Relaxed structures: BaMgS2O8

One point defect at a time was put into BaMgS2O8: Mg vacancy; S vacancy; Ba vacancy. The perfect cell has 48 atoms. Its lattice was held, and the atoms relaxed.

A neutral Mg vacancy in BaMgS2O8 (R-3), 48-atom cell, spin-polarized, relaxed in r2SCAN:
{"group": "R-3", "cell": {"a": 9.808, "c": 21.951}, "sites": [["Ba", "3a", 0, 0, 0], ["Ba", "9e", 0, 0.5, 0], ["Mg", "9d", 0, 0.5, 0.5], ["O", "6c", 0, 0, 0.312], ["O", "18f", 0.0063, 0.6392, 0.7813], ["O", "18f", 0.0105, 0.5156, 0.6886], ["O", "18f", 0.0132, 0.1882, 0.1095], ["O", "18f", 0.0185, 0.1518, 0.776], ["O", "18f", 0.0187, 0.8268, 0.5626], ["S", "6c", 0, 0, 0.2442], ["S", "18f", 0.0033, 0.4971, 0.7568]]}

A neutral Mg vacancy in BaMgS2O8 (R-3), 48-atom cell, spin-polarized, relaxed in PBEsol:
{"group": "R-3", "cell": {"a": 9.773, "c": 21.917}, "sites": [["Ba", "3a", 0, 0, 0], ["Ba", "9e", 0, 0.5, 0], ["Mg", "9d", 0, 0.5, 0.5], ["O", "6c", 0, 0, 0.3131], ["O", "18f", 0.0043, 0.6392, 0.7811], ["O", "18f", 0.0105, 0.5166, 0.6875], ["O", "18f", 0.0127, 0.186, 0.1088], ["O", "18f", 0.0162, 0.8241, 0.5631], ["O", "18f", 0.0167, 0.1523, 0.7755], ["S", "6c", 0, 0, 0.2448], ["S", "18f", 0.0032, 0.4972, 0.756]]}

A neutral Mg vacancy in BaMgS2O8 (R-3), 48-atom cell, spin-polarized, relaxed in r2SCAN+D3(BJ):
{"group": "R-3", "cell": {"a": 9.763, "c": 21.76}, "sites": [["Ba", "3a", 0, 0, 0], ["Ba", "9e", 0, 0.5, 0], ["Mg", "9d", 0, 0.5, 0.5], ["O", "6c", 0, 0, 0.3127], ["O", "18f", 0.0061, 0.6409, 0.7803], ["O", "18f", 0.0084, 0.5121, 0.6878], ["O", "18f", 0.0139, 0.188, 0.1096], ["O", "18f", 0.0163, 0.1515, 0.776], ["O", "18f", 0.0187, 0.828, 0.5615], ["S", "6c", 0, 0, 0.2444], ["S", "18f", 0.0023, 0.4969, 0.7566]]}

A neutral S vacancy in BaMgS2O8 (R-3), 48-atom cell, spin-polarized, relaxed in r2SCAN:
{"group": "R3", "cell": {"a": 9.808, "c": 21.951}, "sites": [["Ba", "3a", 0, 0, 0.5014], ["Ba", "9b", 0.0096, 0.5001, 0.4953], ["Mg", "3a", 0, 0, 0.0004], ["Mg", "9b", 0.0008, 0.4958, 0.999], ["O", "3a", 0, 0, 0.1872], ["O", "3a", 0, 0, 0.807], ["O", "9b", 0.0114, 0.1487, 0.2758], ["O", "9b", 0.0145, 0.6498, 0.2799], ["O", "9b", 0.0172, 0.1968, 0.6104], ["O", "9b", 0.026, 0.8425, 0.0564], ["O", "9b", 0.0347, 0.3462, 0.0548], ["O", "9b", 0.1299, 0.1129, 0.7282], ["O", "9b", 0.1478, 0.6785, 0.0566], ["O", "9b", 0.1625, 0.8291, 0.5232], ["O", "9b", 0.1664, 0.8321, 0.1441], ["O", "9b", 0.1806, 0.4831, 0.6107], ["S", "3a", 0, 0, 0.2548], ["S", "9b", 0.163, 0.8294, 0.0764], ["S", "9b", 0.1653, 0.8319, 0.591]]}

A neutral S vacancy in BaMgS2O8 (R-3), 48-atom cell, spin-polarized, relaxed in PBEsol:
{"group": "R3", "cell": {"a": 9.773, "c": 21.917}, "sites": [["Ba", "3a", 0, 0, 0.5019], ["Ba", "9b", 0.0101, 0.5001, 0.4949], ["Mg", "3a", 0, 0, 0.0007], ["Mg", "9b", 0.0005, 0.4958, 0.9991], ["O", "3a", 0, 0, 0.1861], ["O", "3a", 0, 0, 0.8066], ["O", "9b", 0.0102, 0.1495, 0.2752], ["O", "9b", 0.0124, 0.6501, 0.2794], ["O", "9b", 0.0168, 0.1945, 0.6097], ["O", "9b", 0.0235, 0.8404, 0.0572], ["O", "9b", 0.0322, 0.3441, 0.0553], ["O", "9b", 0.1303, 0.1123, 0.7291], ["O", "9b", 0.1497, 0.678, 0.057], ["O", "9b", 0.1632, 0.8286, 0.5222], ["O", "9b", 0.1668, 0.8319, 0.1452], ["O", "9b", 0.1786, 0.4838, 0.6105], ["S", "3a", 0, 0, 0.2541], ["S", "9b", 0.163, 0.8293, 0.0771], ["S", "9b", 0.1656, 0.8317, 0.5905]]}

A neutral S vacancy in BaMgS2O8 (R-3), 48-atom cell, spin-polarized, relaxed in r2SCAN+D3(BJ):
{"group": "R3", "cell": {"a": 9.763, "c": 21.76}, "sites": [["Ba", "3a", 0, 0, 0.5011], ["Ba", "9b", 0.009, 0.5002, 0.4958], ["Mg", "3a", 0, 0, 0.0004], ["Mg", "9b", 0.1624, 0.3335, 0.3326], ["O", "3a", 0, 0, 0.1866], ["O", "3a", 0, 0, 0.807], ["O", "9b", 0.0106, 0.149, 0.2759], ["O", "9b", 0.0131, 0.65, 0.2794], ["O", "9b", 0.0174, 0.1955, 0.6103], ["O", "9b", 0.0248, 0.8414, 0.0565], ["O", "9b", 0.0333, 0.345, 0.0551], ["O", "9b", 0.1298, 0.1142, 0.7279], ["O", "9b", 0.1489, 0.6785, 0.0568], ["O", "9b", 0.1629, 0.8294, 0.5222], ["O", "9b", 0.1661, 0.8322, 0.145], ["O", "9b", 0.1795, 0.4832, 0.6105], ["S", "3a", 0, 0, 0.2548], ["S", "9b", 0, 0.5038, 0.7435], ["S", "9b", 0.1653, 0.8319, 0.5906]]}

A neutral Ba vacancy in BaMgS2O8 (R-3), 48-atom cell, spin-polarized, relaxed in r2SCAN:
{"group": "R-3", "cell": {"a": 9.808, "c": 21.951}, "sites": [["Ba", "9e", 0, 0.5, 0], ["Mg", "3b", 0, 0, 0.5], ["Mg", "9d", 0, 0.5, 0.5], ["O", "6c", 0, 0, 0.3106], ["O", "18f", 0.0065, 0.5079, 0.3106], ["O", "18f", 0.0107, 0.1486, 0.7775], ["O", "18f", 0.0138, 0.6959, 0.1087], ["O", "18f", 0.0193, 0.2012, 0.113], ["O", "18f", 0.0339, 0.8507, 0.5553], ["S", "6c", 0, 0, 0.2427], ["S", "18f", 0.0026, 0.5027, 0.7566]]}

A neutral Ba vacancy in BaMgS2O8 (R-3), 48-atom cell, spin-polarized, relaxed in PBEsol:
{"group": "R-3", "cell": {"a": 9.773, "c": 21.917}, "sites": [["Ba", "9e", 0, 0.5, 0], ["Mg", "3b", 0, 0, 0.5], ["Mg", "9d", 0, 0.5, 0.5], ["O", "6c", 0, 0, 0.3116], ["O", "18f", 0.0076, 0.5085, 0.3117], ["O", "18f", 0.0088, 0.149, 0.7771], ["O", "18f", 0.0133, 0.6935, 0.108], ["O", "18f", 0.019, 0.1995, 0.1125], ["O", "18f", 0.0312, 0.8489, 0.5557], ["S", "6c", 0, 0, 0.2432], ["S", "18f", 0.0019, 0.5022, 0.756]]}

A neutral Ba vacancy in BaMgS2O8 (R-3), 48-atom cell, spin-polarized, relaxed in r2SCAN+D3(BJ):
{"group": "R-3", "cell": {"a": 9.763, "c": 21.76}, "sites": [["Ba", "9e", 0, 0.5, 0], ["Mg", "3b", 0, 0, 0.5], ["Mg", "9d", 0, 0.5, 0.5], ["O", "6c", 0, 0, 0.3115], ["O", "18f", 0.005, 0.5067, 0.3116], ["O", "18f", 0.0096, 0.1487, 0.7773], ["O", "18f", 0.0137, 0.6948, 0.1086], ["O", "18f", 0.0189, 0.1991, 0.1127], ["O", "18f", 0.0327, 0.849, 0.5558], ["S", "6c", 0, 0, 0.2431], ["S", "18f", 0.0034, 0.5031, 0.7561]]}
